Relaxed structures: Fe3RhN

In Fe3RhN, every Fe atom was replaced by Al, Mn or Ru. Each began in the structure of Fe3RhN, and the atoms and the lattice relaxed within its symmetry.

Fe3RhN (Pm-3m), spin-polarized, relaxed in LDA (VASP):
{"group": "Pm-3m", "cell": {"a": 3.702}, "sites": [["Fe", "3c", 0, 0.5, 0.5], ["N", "1b", 0.5, 0.5, 0.5], ["Rh", "1a", 0, 0, 0]]}

Fe3RhN (Pm-3m), spin-polarized, relaxed in PBEsol (GPAW) (doubtful):
{"group": "Pm-3m", "cell": {"a": 3.795}, "sites": [["Fe", "3c", 0, 0.5, 0.5], ["N", "1b", 0.5, 0.5, 0.5], ["Rh", "1a", 0, 0, 0]]}

Al3RhN (Pm-3m), unstable to distortion according to a learned potential, relaxed in PBEsol (GPAW):
{"group": "Pm-3m", "cell": {"a": 3.933}, "sites": [["Al", "3c", 0, 0.5, 0.5], ["N", "1b", 0.5, 0.5, 0.5], ["Rh", "1a", 0, 0, 0]]}

Al3RhN (Pm-3m), unstable to distortion according to a learned potential, relaxed in r2SCAN (VASP):
{"group": "Pm-3m", "cell": {"a": 3.917}, "sites": [["Al", "3c", 0, 0.5, 0.5], ["N", "1b", 0.5, 0.5, 0.5], ["Rh", "1a", 0, 0, 0]]}

Al3RhN (Pm-3m), unstable to distortion according to a learned potential, relaxed in PBE (CP2K):
{"group": "Pm-3m", "cell": {"a": 3.953}, "sites": [["Al", "3c", 0, 0.5, 0.5], ["N", "1b", 0.5, 0.5, 0.5], ["Rh", "1a", 0, 0, 0]]}

Mn3RhN (Pm-3m), relaxed in PBEsol (GPAW) (doubtful: a missing or small moment may come from starting with too little spin, or none):
{"group": "Pm-3m", "cell": {"a": 3.722}, "sites": [["Mn", "3c", 0, 0.5, 0.5], ["N", "1b", 0.5, 0.5, 0.5], ["Rh", "1a", 0, 0, 0]]}

Mn3RhN (Pm-3m), relaxed in PBE (CP2K) (doubtful: a missing or small moment may come from starting with too little spin, or none):
{"group": "Pm-3m", "cell": {"a": 3.75}, "sites": [["Mn", "3c", 0, 0.5, 0.5], ["N", "1b", 0.5, 0.5, 0.5], ["Rh", "1a", 0, 0, 0]]}

Ru3RhN (Pm-3m), unstable to distortion according to a learned potential, relaxed in PBEsol (GPAW):
{"group": "Pm-3m", "cell": {"a": 3.95}, "sites": [["N", "1b", 0.5, 0.5, 0.5], ["Rh", "1a", 0, 0, 0], ["Ru", "3c", 0, 0.5, 0.5]]}

Ru3RhN (Pm-3m), unstable to distortion according to a learned potential, relaxed in r2SCAN (VASP):
{"group": "Pm-3m", "cell": {"a": 3.973}, "sites": [["N", "1b", 0.5, 0.5, 0.5], ["Rh", "1a", 0, 0, 0], ["Ru", "3c", 0, 0.5, 0.5]]}

Ru3RhN (Pm-3m), unstable to distortion according to a learned potential, relaxed in PBE (CP2K):
{"group": "Pm-3m", "cell": {"a": 4.001}, "sites": [["N", "1b", 0.5, 0.5, 0.5], ["Rh", "1a", 0, 0, 0], ["Ru", "3c", 0, 0.5, 0.5]]}

Al3RhN (Pm-3m), held on the lattice of Fe3RhN, relaxed in LDA (VASP):
{"group": "Pm-3m", "cell": {"a": 3.702}, "sites": [["Al", "3c", 0, 0.5, 0.5], ["N", "1b", 0.5, 0.5, 0.5], ["Rh", "1a", 0, 0, 0]]}

Al3RhN (Pm-3m), held on the lattice of Fe3RhN, relaxed in PBEsol (GPAW):
{"group": "Pm-3m", "cell": {"a": 3.795}, "sites": [["Al", "3c", 0, 0.5, 0.5], ["N", "1b", 0.5, 0.5, 0.5], ["Rh", "1a", 0, 0, 0]]}

Al3RhN (Pm-3m), held on the lattice of Fe3RhN, relaxed in r2SCAN (VASP):
{"group": "Pm-3m", "cell": {"a": 3.842}, "sites": [["Al", "3c", 0, 0.5, 0.5], ["N", "1b", 0.5, 0.5, 0.5], ["Rh", "1a", 0, 0, 0]]}

Al3RhN (Pm-3m), held on the lattice of Fe3RhN, relaxed in PBE (CP2K):
{"group": "Pm-3m", "cell": {"a": 3.851}, "sites": [["Al", "3c", 0, 0.5, 0.5], ["N", "1b", 0.5, 0.5, 0.5], ["Rh", "1a", 0, 0, 0]]}
